Relaxed structures: Hf2Zr3C2N3

One point defect at a time was put into Hf2Zr3C2N3: N vacancy (site 2 of 3); Zr vacancy (next to 3 C and 3 N); N interstitial. The perfect cell has 30 atoms. Its lattice was held, and the atoms relaxed.

A neutral N vacancy (site 2 of 3) in Hf2Zr3C2N3 (Cm), 30-atom cell, relaxed in r2SCAN:
29
Lattice="0 5.6511 0 -4.894 2.8256 0 0 -1.8837 13.3297" pbc="T T T"
N -4.892 2.824 0.105
N -1.634 2.824 0.105
N -3.263 5.653 0.103
Hf -1.564 0.903 1.347
Hf -0.067 3.729 1.347
Hf -3.263 3.846 1.348
N -0.001 1.884 2.611
N -1.63 4.709 2.611
Zr -0.054 0.032 3.982
Zr -1.577 2.857 3.982
Zr -3.263 5.587 3.98
N -1.63 0.941 5.317
N -3.263 3.77 5.319
N -0.001 3.767 5.317
Hf -3.263 1.883 6.643
Hf -4.893 4.708 6.663
Hf -1.632 4.708 6.663
C -4.889 2.823 7.914
C -1.637 2.823 7.914
C -3.263 5.656 7.915
Zr -1.632 0.942 9.329
Zr -3.263 3.767 9.329
Zr -4.893 6.593 9.329
C -3.263 1.878 10.711
C -4.887 4.712 10.712
C -1.639 4.712 10.712
Zr -4.893 2.827 11.997
Zr -1.633 2.827 11.997
Zr -3.263 5.653 12.02

A neutral N vacancy (site 2 of 3) in Hf2Zr3C2N3 (Cm), 30-atom cell, relaxed in PBEsol:
29
Lattice="0 5.6127 0 -4.8608 2.8064 0 0 -1.8709 13.2226" pbc="T T T"
N -4.858 2.804 0.095
N -1.623 2.804 0.095
N -3.241 5.615 0.093
Hf -1.549 0.895 1.33
Hf -0.071 3.701 1.33
Hf -3.241 3.825 1.331
N -0.001 1.871 2.601
N -1.619 4.677 2.601
Zr -0.066 0.038 3.958
Zr -1.555 2.844 3.958
Zr -3.241 5.536 3.956
N -1.623 0.937 5.269
N -3.241 3.74 5.27
N -4.858 6.55 5.269
Hf -3.241 1.869 6.578
Hf -4.86 4.676 6.605
Hf -1.621 4.676 6.605
C -4.856 2.804 7.86
C -1.625 2.804 7.86
C -3.241 5.617 7.861
Zr -1.621 0.935 9.253
Zr -3.241 3.741 9.253
Zr -4.86 6.548 9.253
C -3.241 1.865 10.62
C -4.854 4.68 10.621
C -1.627 4.68 10.621
Zr -4.859 2.808 11.909
Zr -1.622 2.808 11.909
Zr -3.241 5.615 11.937

A neutral Zr vacancy (next to 3 C and 3 N) in Hf2Zr3C2N3 (Cm), 30-atom cell, relaxed in r2SCAN:
29
Lattice="0 5.6511 0 -4.894 2.8256 0 0 -1.8837 13.3297" pbc="T T T"
N -1.709 2.87 0.226
N 0 5.56 0.224
N -3.185 5.695 0.226
Hf -1.592 0.966 1.292
Hf 0 3.723 1.291
Hf -3.302 3.792 1.292
N -3.266 1.884 2.639
N 0 1.88 2.629
N -1.628 4.71 2.639
Zr 0 0.007 3.988
Zr -1.622 2.821 3.983
Zr -3.272 5.647 3.983
N -1.626 0.941 5.295
N -3.268 3.767 5.295
N 0 3.77 5.298
Hf -3.253 1.877 6.662
Hf 0 1.895 6.674
Hf -1.641 4.702 6.662
C 0 0.001 7.924
C -1.63 2.825 7.895
C -3.264 5.651 7.895
Zr -1.607 0.927 9.35
Zr -3.287 3.753 9.35
Zr 0 3.796 9.351
C -3.161 1.825 10.668
C 0 2.002 10.669
C -1.733 4.651 10.668
Zr -1.632 2.827 11.937
Zr -3.262 5.652 11.937

A neutral Zr vacancy (next to 3 C and 3 N) in Hf2Zr3C2N3 (Cm), 30-atom cell, relaxed in PBEsol:
29
Lattice="0 5.6127 0 -4.8608 2.8064 0 0 -1.8709 13.2226" pbc="T T T"
N -1.693 2.848 0.196
N 0 5.528 0.194
N -3.168 5.654 0.196
Hf -1.578 0.961 1.283
Hf 0 3.695 1.282
Hf -3.282 3.767 1.283
N -3.243 1.872 2.615
N 0 1.868 2.614
N -1.618 4.678 2.615
Zr -1.61 2.802 3.947
Zr -3.25 5.608 3.947
Zr 0 0.008 3.951
N -1.615 0.935 5.255
N -3.246 3.741 5.255
N 0 3.744 5.258
Hf -3.232 1.864 6.602
Hf 0 1.881 6.614
Hf -1.629 4.671 6.602
C -1.619 2.806 7.845
C -3.242 5.612 7.845
C 0 0 7.873
Zr -1.599 0.923 9.277
Zr -3.262 3.729 9.277
Zr 0 3.767 9.277
C -3.152 1.82 10.586
C 0 1.973 10.586
C -1.709 4.627 10.586
Zr -1.621 2.807 11.866
Zr -3.24 5.614 11.866

A neutral N interstitial in Hf2Zr3C2N3 (Cm), 30-atom cell, relaxed in r2SCAN:
31
Lattice="0 5.6511 0 -4.894 2.8256 0 0 -1.8837 13.3297" pbc="T T T"
N -4.726 2.791 0.225
N -1.579 2.986 0.225
N -3.326 5.616 0.225
Hf -1.579 0.972 1.221
Hf -3.208 3.8 1.431
Hf -4.843 6.625 1.431
N -3.172 1.893 2.639
N -4.879 4.719 2.639
N -1.579 4.783 2.635
Zr -1.579 2.835 3.981
Zr -4.869 2.869 3.98
Zr -3.183 5.694 3.98
N -1.579 0.97 5.315
N -3.207 3.799 5.295
N -4.844 6.625 5.295
Hf -3.205 1.912 6.631
Hf -4.846 4.738 6.631
Hf -1.579 4.746 6.643
C -4.842 2.856 7.888
C -1.579 2.857 7.888
C -3.21 5.681 7.888
Zr -1.579 0.983 9.28
Zr -3.22 3.792 9.274
Zr -4.832 6.617 9.274
C -1.579 4.739 10.633
C -3.21 1.913 10.672
C -4.842 4.739 10.672
Zr -1.579 2.71 12.007
Zr -4.717 2.926 12.006
Zr -3.335 5.751 12.006
N -1.579 4.738 12.05

A neutral N interstitial in Hf2Zr3C2N3 (Cm), 30-atom cell, relaxed in PBEsol:
31
Lattice="0 5.6127 0 -4.8608 2.8064 0 0 -1.8709 13.2226" pbc="T T T"
N -4.696 2.773 0.208
N -1.568 2.962 0.208
N -3.3 5.58 0.208
Hf -1.568 0.966 1.205
Hf -3.187 3.774 1.415
Hf -4.81 6.58 1.415
N -3.153 1.881 2.622
N -4.844 4.688 2.622
N -1.568 4.749 2.619
Zr -4.832 2.848 3.948
Zr -1.568 2.82 3.949
Zr -3.165 5.654 3.948
N -1.568 0.963 5.269
N -3.185 3.774 5.253
N -4.811 6.58 5.253
Hf -3.184 1.899 6.57
Hf -4.813 4.706 6.57
Hf -1.568 4.713 6.583
C -4.809 2.836 7.834
C -1.568 2.838 7.834
C -3.188 5.643 7.834
Zr -1.568 0.976 9.205
Zr -3.198 3.766 9.2
Zr -4.799 6.572 9.2
C -3.188 1.9 10.575
C -4.809 4.706 10.575
C -1.568 4.706 10.57
Zr -1.568 2.684 11.918
Zr -4.679 2.909 11.917
Zr -3.318 5.716 11.917
N -1.568 4.705 11.976
